Relaxed structures: Ca2Au2PSb

In Ca2Au2PSb, one Sb atom in 9 was replaced by S, Te or Bi. All runs used one cell of 54 atoms, in which the atoms and the lattice relaxed.

Ca2Au2PSb (P3m1), relaxed in r2SCAN:
{"group": "P3m1", "cell": {"a": 4.475, "c": 8.051}, "sites": [["Au", "1b", "1/3", "2/3", 0.7727], ["Au", "1c", "2/3", "1/3", 0.2935], ["Ca", "1a", 0, 0, 0.0011], ["Ca", "1a", 0, 0, 0.5298], ["P", "1c", "2/3", "1/3", 0.7601], ["Sb", "1b", "1/3", "2/3", 0.2495]]}

Ca2Au2PSb (P3m1), relaxed in r2SCAN+SOC:
{"group": "P3m1", "cell": {"a": 4.459, "c": 8.068}, "sites": [["Au", "1b", "1/3", "2/3", 0.7729], ["Au", "1c", "2/3", "1/3", 0.2934], ["Ca", "1a", 0, 0, 0.0014], ["Ca", "1a", 0, 0, 0.5292], ["P", "1c", "2/3", "1/3", 0.7605], ["Sb", "1b", "1/3", "2/3", 0.2495]]}

Ca2Au2PSb (P3m1), relaxed in HSE06:
{"group": "P3m1", "cell": {"a": 4.482, "c": 8.061}, "sites": [["Au", "1b", "1/3", "2/3", 0.7727], ["Au", "1c", "2/3", "1/3", 0.2902], ["Ca", "1a", 0, 0, 0.0028], ["Ca", "1a", 0, 0, 0.5296], ["P", "1c", "2/3", "1/3", 0.7603], ["Sb", "1b", "1/3", "2/3", 0.2512]]}

S substituting for Sb in Ca2Au2PSb (P3m1), 1 in 9, relaxed in r2SCAN:
{"group": "R3m", "cell": {"a": 13.389, "c": 24.058}, "sites": [["Au", "3a", 0, 0, 0.3011], ["Au", "3a", 0, 0, 0.6327], ["Au", "3a", 0, 0, 0.9663], ["Au", "9b", 0.2116, 0.1058, 0.1264], ["Au", "9b", 0.222, 0.4441, 0.4582], ["Au", "9b", 0.2221, 0.111, 0.4583], ["Au", "18c", 0.0013, 0.3336, 0.2974], ["Ca", "9b", 0.1069, 0.2139, 0.2204], ["Ca", "9b", 0.1079, 0.554, 0.7112], ["Ca", "9b", 0.1085, 0.5542, 0.379], ["Ca", "9b", 0.1093, 0.5546, 0.0453], ["Ca", "9b", 0.1102, 0.2204, 0.5551], ["Ca", "9b", 0.1111, 0.5555, 0.5557], ["P", "9b", 0.2215, 0.1108, 0.2998], ["P", "9b", 0.2218, 0.1109, 0.9702], ["P", "9b", 0.2218, 0.1109, 0.6355], ["S", "3a", 0, 0, 0.1414], ["Sb", "3a", 0, 0, 0.4715], ["Sb", "3a", 0, 0, 0.8073], ["Sb", "18c", 0.0026, 0.3357, 0.805]]}

S substituting for Sb in Ca2Au2PSb (P3m1), 1 in 9, relaxed in PBEsol:
{"group": "R3m", "cell": {"a": 13.303, "c": 23.393}, "sites": [["Au", "3a", 0, 0, 0.3022], ["Au", "3a", 0, 0, 0.6313], ["Au", "3a", 0, 0, 0.9631], ["Au", "9b", 0.2127, 0.1064, 0.1226], ["Au", "9b", 0.2221, 0.4442, 0.4548], ["Au", "9b", 0.2222, 0.4443, 0.122], ["Au", "18c", 0.0023, 0.3337, 0.2946], ["Ca", "9b", 0.1038, 0.2076, 0.2193], ["Ca", "9b", 0.1075, 0.5537, 0.3794], ["Ca", "9b", 0.1077, 0.5538, 0.7109], ["Ca", "9b", 0.1086, 0.5543, 0.0456], ["Ca", "9b", 0.1099, 0.2198, 0.5553], ["Ca", "9b", 0.1108, 0.5554, 0.5554], ["P", "9b", 0.2213, 0.1107, 0.6401], ["P", "9b", 0.2216, 0.1108, 0.3021], ["P", "9b", 0.2221, 0.111, 0.9732], ["S", "3a", 0, 0, 0.1383], ["Sb", "3a", 0, 0, 0.4736], ["Sb", "3a", 0, 0, 0.81], ["Sb", "18c", 0, 0.3311, 0.1419]]}

S substituting for Sb in Ca2Au2PSb (P3m1), 1 in 9, relaxed in HSE06:
{"group": "R3m", "cell": {"a": 13.414, "c": 24.108}, "sites": [["Au", "3a", 0, 0, 0.3014], ["Au", "3a", 0, 0, 0.6329], ["Au", "3a", 0, 0, 0.9666], ["Au", "9b", 0.2107, 0.1054, 0.1275], ["Au", "9b", 0.222, 0.4439, 0.4593], ["Au", "9b", 0.2222, 0.1111, 0.4602], ["Au", "18c", 0.0012, 0.3338, 0.2973], ["Ca", "9b", 0.1064, 0.5532, 0.7107], ["Ca", "9b", 0.1076, 0.2151, 0.2205], ["Ca", "9b", 0.1083, 0.5541, 0.3788], ["Ca", "9b", 0.1092, 0.5546, 0.0454], ["Ca", "9b", 0.1099, 0.2198, 0.5546], ["Ca", "9b", 0.1109, 0.2218, 0.8885], ["P", "9b", 0.2215, 0.1108, 0.9701], ["P", "9b", 0.2216, 0.1108, 0.2998], ["P", "9b", 0.2219, 0.1109, 0.6352], ["S", "3a", 0, 0, 0.1423], ["Sb", "3a", 0, 0, 0.4701], ["Sb", "3a", 0, 0, 0.8062], ["Sb", "18c", 0.0031, 0.3359, 0.8041]]}

Te substituting for Sb in Ca2Au2PSb (P3m1), 1 in 9, relaxed in r2SCAN:
{"group": "R3m", "cell": {"a": 13.42, "c": 24.031}, "sites": [["Au", "3a", 0, 0, 0.3055], ["Au", "3a", 0, 0, 0.6226], ["Au", "3a", 0, 0, 0.9683], ["Au", "9b", 0.2171, 0.4343, 0.7487], ["Au", "9b", 0.2192, 0.4384, 0.4669], ["Au", "9b", 0.2207, 0.4415, 0.1322], ["Au", "18c", 0.0043, 0.3357, 0.2982], ["Ca", "9b", 0.0849, 0.5425, 0.7107], ["Ca", "9b", 0.0986, 0.1971, 0.7115], ["Ca", "9b", 0.1055, 0.5528, 0.2211], ["Ca", "9b", 0.1074, 0.2148, 0.2238], ["Ca", "9b", 0.1079, 0.554, 0.0511], ["Ca", "9b", 0.1092, 0.5546, 0.5587], ["P", "9b", 0.2183, 0.1092, 0.3025], ["P", "9b", 0.2212, 0.1106, 0.9772], ["P", "9b", 0.2219, 0.4439, 0.3033], ["Sb", "3a", 0, 0, 0.4785], ["Sb", "3a", 0, 0, 0.81], ["Sb", "18c", 0.0146, 0.3406, 0.8078], ["Te", "3a", 0, 0, 0.1354]]}

Te substituting for Sb in Ca2Au2PSb (P3m1), 1 in 9, relaxed in PBEsol:
{"group": "R3m", "cell": {"a": 13.313, "c": 23.608}, "sites": [["Au", "3a", 0, 0, 0.3058], ["Au", "3a", 0, 0, 0.6188], ["Au", "3a", 0, 0, 0.9684], ["Au", "9b", 0.2184, 0.4367, 0.7505], ["Au", "9b", 0.2194, 0.4388, 0.4651], ["Au", "9b", 0.2212, 0.4424, 0.1315], ["Au", "18c", 0.0037, 0.3345, 0.297], ["Ca", "9b", 0.0848, 0.5424, 0.7104], ["Ca", "9b", 0.099, 0.198, 0.7111], ["Ca", "9b", 0.1018, 0.5509, 0.2211], ["Ca", "9b", 0.1066, 0.2132, 0.2236], ["Ca", "9b", 0.1081, 0.5541, 0.0512], ["Ca", "9b", 0.1108, 0.2217, 0.8919], ["P", "9b", 0.2179, 0.1089, 0.3029], ["P", "9b", 0.2218, 0.1109, 0.9774], ["P", "9b", 0.2218, 0.4436, 0.3044], ["Sb", "3a", 0, 0, 0.4833], ["Sb", "3a", 0, 0, 0.8103], ["Sb", "18c", 0.0146, 0.3408, 0.809], ["Te", "3a", 0, 0, 0.1338]]}

Te substituting for Sb in Ca2Au2PSb (P3m1), 1 in 9, relaxed in HSE06:
{"group": "R3m", "cell": {"a": 13.444, "c": 24.025}, "sites": [["Au", "3a", 0, 0, 0.3053], ["Au", "3a", 0, 0, 0.6227], ["Au", "3a", 0, 0, 0.9683], ["Au", "9b", 0.2179, 0.4357, 0.7508], ["Au", "9b", 0.2196, 0.4393, 0.4668], ["Au", "9b", 0.2208, 0.4417, 0.133], ["Au", "18c", 0.0045, 0.3359, 0.2982], ["Ca", "9b", 0.0851, 0.5425, 0.7103], ["Ca", "9b", 0.0993, 0.1986, 0.7115], ["Ca", "9b", 0.1064, 0.5532, 0.2209], ["Ca", "9b", 0.1073, 0.2145, 0.2231], ["Ca", "9b", 0.1079, 0.5539, 0.5582], ["Ca", "9b", 0.108, 0.554, 0.0507], ["P", "9b", 0.2187, 0.1094, 0.3022], ["P", "9b", 0.2216, 0.1108, 0.9779], ["P", "9b", 0.2222, 0.4444, 0.3033], ["Sb", "3a", 0, 0, 0.478], ["Sb", "3a", 0, 0, 0.8102], ["Sb", "18c", 0.0134, 0.3399, 0.8076], ["Te", "3a", 0, 0, 0.1345]]}

Bi substituting for Sb in Ca2Au2PSb (P3m1), 1 in 9, relaxed in r2SCAN:
{"group": "R3m", "cell": {"a": 13.446, "c": 24.15}, "sites": [["Au", "3a", 0, 0, 0.2958], ["Au", "3a", 0, 0, 0.6306], ["Au", "3a", 0, 0, 0.9647], ["Au", "9b", 0.2197, 0.4395, 0.7882], ["Au", "9b", 0.2217, 0.1109, 0.4575], ["Au", "9b", 0.2222, 0.1111, 0.791], ["Au", "18c", 0.0007, 0.334, 0.6315], ["Bi", "3a", 0, 0, 0.1437], ["Ca", "9b", 0.1057, 0.5528, 0.8893], ["Ca", "9b", 0.1102, 0.2205, 0.7121], ["Ca", "9b", 0.1105, 0.2211, 0.3789], ["Ca", "9b", 0.1106, 0.5553, 0.222], ["Ca", "9b", 0.1106, 0.5553, 0.7125], ["Ca", "9b", 0.1107, 0.5554, 0.5551], ["P", "9b", 0.2219, 0.111, 0.9692], ["P", "9b", 0.2222, 0.4443, 0.9694], ["P", "9b", 0.2222, 0.4444, 0.3022], ["Sb", "3a", 0, 0, 0.4733], ["Sb", "3a", 0, 0, 0.8058], ["Sb", "18c", 0.0003, 0.3328, 0.4724]]}

Bi substituting for Sb in Ca2Au2PSb (P3m1), 1 in 9, relaxed in PBEsol:
{"group": "R3m", "cell": {"a": 13.367, "c": 23.435}, "sites": [["Au", "3a", 0, 0, 0.2929], ["Au", "3a", 0, 0, 0.627], ["Au", "3a", 0, 0, 0.9621], ["Au", "9b", 0.2203, 0.4406, 0.7819], ["Au", "9b", 0.2217, 0.1109, 0.4551], ["Au", "9b", 0.2221, 0.4441, 0.4562], ["Au", "18c", 0.0007, 0.3336, 0.6294], ["Bi", "3a", 0, 0, 0.1455], ["Ca", "9b", 0.1057, 0.5528, 0.889], ["Ca", "9b", 0.1087, 0.2175, 0.7121], ["Ca", "9b", 0.1089, 0.5545, 0.712], ["Ca", "9b", 0.1092, 0.5546, 0.555], ["Ca", "9b", 0.1096, 0.5548, 0.2214], ["Ca", "9b", 0.1108, 0.2215, 0.3792], ["P", "9b", 0.2219, 0.1109, 0.3059], ["P", "9b", 0.2222, 0.4443, 0.3053], ["P", "9b", 0.2222, 0.1111, 0.9742], ["Sb", "3a", 0, 0, 0.4763], ["Sb", "3a", 0, 0, 0.8094], ["Sb", "18c", 0.0006, 0.3338, 0.808]]}

Bi substituting for Sb in Ca2Au2PSb (P3m1), 1 in 9, relaxed in r2SCAN+SOC:
{"group": "R3m", "cell": {"a": 13.397, "c": 24.208}, "sites": [["Au", "3a", 0, 0, 0.2961], ["Au", "3a", 0, 0, 0.6308], ["Au", "3a", 0, 0, 0.9647], ["Au", "9b", 0.2197, 0.4393, 0.7882], ["Au", "9b", 0.2217, 0.1109, 0.4575], ["Au", "9b", 0.2222, 0.1111, 0.7911], ["Au", "18c", 0.0007, 0.3339, 0.6314], ["Bi", "3a", 0, 0, 0.1442], ["Ca", "9b", 0.1059, 0.553, 0.8892], ["Ca", "9b", 0.1104, 0.2207, 0.7124], ["Ca", "9b", 0.1105, 0.5553, 0.7126], ["Ca", "9b", 0.1106, 0.2212, 0.3791], ["Ca", "9b", 0.1107, 0.5554, 0.2219], ["Ca", "9b", 0.1108, 0.5554, 0.5549], ["P", "9b", 0.2219, 0.1109, 0.969], ["P", "9b", 0.2221, 0.4443, 0.9691], ["P", "9b", 0.2222, 0.4444, 0.3021], ["Sb", "3a", 0, 0, 0.4732], ["Sb", "3a", 0, 0, 0.8058], ["Sb", "18c", 0.0002, 0.3328, 0.4724]]}

Bi substituting for Sb in Ca2Au2PSb (P3m1), 1 in 9, relaxed in HSE06:
{"group": "R3m", "cell": {"a": 13.466, "c": 24.172}, "sites": [["Au", "3a", 0, 0, 0.2955], ["Au", "3a", 0, 0, 0.6306], ["Au", "3a", 0, 0, 0.9648], ["Au", "9b", 0.2198, 0.4396, 0.7896], ["Au", "9b", 0.2217, 0.1108, 0.4584], ["Au", "9b", 0.2221, 0.1111, 0.7919], ["Au", "18c", 0.0007, 0.334, 0.6316], ["Bi", "3a", 0, 0, 0.1435], ["Ca", "9b", 0.1057, 0.5528, 0.8887], ["Ca", "9b", 0.1103, 0.2206, 0.7122], ["Ca", "9b", 0.1104, 0.2208, 0.3789], ["Ca", "9b", 0.1105, 0.5552, 0.2214], ["Ca", "9b", 0.1106, 0.5553, 0.7126], ["Ca", "9b", 0.1107, 0.5554, 0.5546], ["P", "9b", 0.2219, 0.111, 0.9692], ["P", "9b", 0.2221, 0.4442, 0.9694], ["P", "9b", 0.2222, 0.4444, 0.3021], ["Sb", "3a", 0, 0, 0.4728], ["Sb", "3a", 0, 0, 0.8052], ["Sb", "18c", 0.0004, 0.3328, 0.4718]]}
